Tetragonal KNbCl6 from first principles

This crystal was derived from KNbCl6 (P21) by relaxing it anew from a structure of space group Pmn21.

We optimised the atoms and lattice with plane-wave PBE+D3(BJ) in VASP, keeping the symmetry. We then ran the hybrid PBE0 (Quantum ESPRESSO) and MS2 (GPAW) on the result.

Computing times, on virtual CPUs of a shared server
Method | k-points | One run
PBE+D3(BJ) (VASP) | 3×3×2 | not given
MS2 (GPAW) | 3×3×2 | 6.2 min on 4 CPUs
PBE0 (Quantum ESPRESSO) | 2×2×1 | not given
One run is the wall time to compute the 16-atom cell from scratch, at fixed geometry with those k-points, plus any analysis of its bands, orbitals and charges, which differs between methods.

The cell relaxed into a higher symmetry, space group 119. A machine-learned potential finds that this structure, once disturbed, distorts and gains at least 7 meV per atom. The relaxed crystal lies within 0.1 Å of the higher symmetry F-43m. In a test of crystals so near a higher symmetry, about one in twenty had stopped over 1 meV per atom short of its minimum.

Band gap (eV): PBE+D3(BJ) gives 2.06, PBE0 gives 3.89, MS2 gives 2.34
Formation energy (eV/atom): PBE+D3(BJ) gives −1.568
Volume per atom (Å³): PBE+D3(BJ) gives 29.51
Mean electronic permittivity: PBE+D3(BJ) gives 3.37

In PBE+D3(BJ) the valence edge is mainly Cl p; the conduction edge is mainly Nb d.

At 0 K, PBE+D3(BJ) finds it unstable, with imaginary vibration at the zone centre (down to 30i cm⁻¹). In PBE+D3(BJ) another structure, of space group P21, lies 5 meV/atom lower.

The crystal is tetragonal, I-4m2 (No. 119), with a = 6.945 Å, c = 9.790 Å. Its sites are Cl 8h (0.259, 0.241, 1/4), 4f (1/2, 0, 0.008); K 2b (0, 0, 1/2); Nb 2d (1/2, 0, 1/4).